Relaxed structures: RuCoCuAl3

Films of RuCoCuAl3 with (010) faces were cut to different thicknesses. Each has the bulk's composition, and bare surfaces. Indices refer to the conventional cell of the ordered crystal (Amm2). The in-plane lattice was held at the bulk's, and all atoms relaxed.

The (010) surface of RuCoCuAl3 (Amm2), 4.1 Å film, spin-polarized, relaxed in PBE (Quantum ESPRESSO):
12
Lattice="12.4472 0 0 0 3.0012 0 0 0 15.0649" pbc="T T F"
Al 2.004 0 6.416
Al 10.292 0 6.38
Al 6.37 0 6.479
Cu 4.163 1.501 6.501
Ru 12.371 1.501 6.579
Co 8.365 1.501 6.69
Co 2.141 1.501 8.375
Ru 6.147 1.501 8.486
Al 0.147 0 8.586
Al 8.227 0 8.649
Cu 10.387 1.501 8.564
Al 4.069 0 8.685

The (010) surface of RuCoCuAl3 (Amm2), 6.2 Å film, spin-polarized, relaxed in PBE (Quantum ESPRESSO):
18
Lattice="12.4472 0 0 0 3.0012 0 0 0 17.1298" pbc="T T F"
Al 10.319 0 6.265
Al 1.995 0 6.487
Al 6.367 0 6.48
Cu 4.151 1.501 6.502
Ru 12.363 1.501 6.563
Co 8.396 1.501 6.66
Al 0.083 0 8.565
Al 4.081 0 8.565
Al 8.247 0 8.565
Co 2.136 1.501 8.565
Ru 6.145 1.501 8.565
Cu 10.372 1.501 8.565
Co 8.396 1.501 10.47
Al 1.995 0 10.643
Al 6.367 0 10.65
Cu 4.151 1.501 10.628
Ru 12.363 1.501 10.567
Al 10.319 0 10.865
